Relaxed structures: Sc2InN3

In Sc2InN3, every Sc atom was replaced by Al, Ga, Y or Bi. Each began in the structure of Sc2InN3, and the atoms and the lattice relaxed within its symmetry.

Al2InN3 (I4/mmm), unstable to distortion according to a learned potential, relaxed in PBE (Quantum ESPRESSO):
{"group": "I4/mmm", "cell": {"a": 3.074, "c": 12.959}, "sites": [["Al", "4e", 0, 0, 0.327], ["In", "2a", 0, 0, 0], ["N", "2b", 0, 0, 0.5], ["N", "4e", 0, 0, 0.1757]]}

Ga2InN3 (I4/mmm), unstable to distortion according to a learned potential, relaxed in PBE (Quantum ESPRESSO):
{"group": "I4/mmm", "cell": {"a": 3.151, "c": 13.245}, "sites": [["Ga", "4e", 0, 0, 0.3278], ["In", "2a", 0, 0, 0], ["N", "2b", 0, 0, 0.5], ["N", "4e", 0, 0, 0.1738]]}

Y2InN3 (I4/mmm), relaxed in PBE (Quantum ESPRESSO):
{"group": "I4/mmm", "cell": {"a": 3.441, "c": 14.441}, "sites": [["In", "2a", 0, 0, 0], ["N", "2b", 0, 0, 0.5], ["N", "4e", 0, 0, 0.1669], ["Y", "4e", 0, 0, 0.3371]]}

Y2InN3 (I4/mmm), held on the lattice of Sc2InN3, relaxed in PBE (Quantum ESPRESSO):
{"group": "I4/mmm", "cell": {"a": 3.23, "c": 13.816}, "sites": [["In", "2a", 0, 0, 0], ["N", "2b", 0, 0, 0.5], ["N", "4e", 0, 0, 0.1676], ["Y", "4e", 0, 0, 0.3363]]}
